Relaxed structures: Ba2Ni2In

Hydrostatic pressure was applied to Ba2Ni2In. The atoms and the lattice relaxed at each pressure.

Ba2Ni2In (R-3m), relaxed in r2SCAN:
{"group": "R-3m", "cell": {"a": 4.47, "c": 28.936}, "sites": [["Ba", "6c", 0, 0, 0.4212], ["In", "3a", 0, 0, 0], ["Ni", "6c", 0, 0, 0.3203]]}

Ba2Ni2In (R-3m), relaxed in HSEsol:
{"group": "R-3m", "cell": {"a": 4.444, "c": 28.62}, "sites": [["Ba", "6c", 0, 0, 0.4193], ["In", "3a", 0, 0, 0], ["Ni", "6c", 0, 0, 0.3195]]}

Ba2Ni2In (R-3m), relaxed in HSE06:
{"group": "R-3m", "cell": {"a": 4.503, "c": 29.031}, "sites": [["Ba", "6c", 0, 0, 0.4193], ["In", "3a", 0, 0, 0], ["Ni", "6c", 0, 0, 0.3195]]}

Ba2Ni2In (R-3m), at 1 GPa, relaxed in PBEsol:
{"group": "R-3m", "cell": {"a": 4.391, "c": 27.434}, "sites": [["Ba", "6c", 0, 0, 0.4238], ["In", "3a", 0, 0, 0], ["Ni", "6c", 0, 0, 0.3186]]}

Ba2Ni2In (R-3m), at 1 GPa, relaxed in r2SCAN:
{"group": "R-3m", "cell": {"a": 4.429, "c": 28.055}, "sites": [["Ba", "6c", 0, 0, 0.4241], ["In", "3a", 0, 0, 0], ["Ni", "6c", 0, 0, 0.3199]]}

Ba2Ni2In (R-3m), at 1 GPa, relaxed in HSE06:
{"group": "R-3m", "cell": {"a": 4.461, "c": 28.129}, "sites": [["Ba", "6c", 0, 0, 0.422], ["In", "3a", 0, 0, 0], ["Ni", "6c", 0, 0, 0.3188]]}

Ba2Ni2In (R-3m), at 2 GPa, relaxed in PBEsol:
{"group": "R-3m", "cell": {"a": 4.356, "c": 26.64}, "sites": [["Ba", "6c", 0, 0, 0.4263], ["In", "3a", 0, 0, 0], ["Ni", "6c", 0, 0, 0.3177]]}

Ba2Ni2In (R-3m), at 2 GPa, relaxed in r2SCAN:
{"group": "R-3m", "cell": {"a": 4.392, "c": 27.349}, "sites": [["Ba", "6c", 0, 0, 0.4265], ["In", "3a", 0, 0, 0], ["Ni", "6c", 0, 0, 0.3192]]}

Ba2Ni2In (R-3m), at 2 GPa, relaxed in HSE06:
{"group": "R-3m", "cell": {"a": 4.424, "c": 27.462}, "sites": [["Ba", "6c", 0, 0, 0.4241], ["In", "3a", 0, 0, 0], ["Ni", "6c", 0, 0, 0.3181]]}

Ba2Ni2In (R-3m), at 4 GPa, relaxed in PBEsol:
{"group": "R-3m", "cell": {"a": 4.294, "c": 25.521}, "sites": [["Ba", "6c", 0, 0, 0.4298], ["In", "3a", 0, 0, 0], ["Ni", "6c", 0, 0, 0.3154]]}

Ba2Ni2In (R-3m), at 4 GPa, relaxed in r2SCAN:
{"group": "R-3m", "cell": {"a": 4.327, "c": 26.287}, "sites": [["Ba", "6c", 0, 0, 0.4299], ["In", "3a", 0, 0, 0], ["Ni", "6c", 0, 0, 0.3175]]}

Ba2Ni2In (R-3m), at 4 GPa, relaxed in HSEsol:
{"group": "R-3m", "cell": {"a": 4.308, "c": 25.856}, "sites": [["Ba", "6c", 0, 0, 0.4282], ["In", "3a", 0, 0, 0], ["Ni", "6c", 0, 0, 0.3164]]}

Ba2Ni2In (R-3m), at 4 GPa, relaxed in HSE06:
{"group": "R-3m", "cell": {"a": 4.36, "c": 26.342}, "sites": [["Ba", "6c", 0, 0, 0.4275], ["In", "3a", 0, 0, 0], ["Ni", "6c", 0, 0, 0.3168]]}
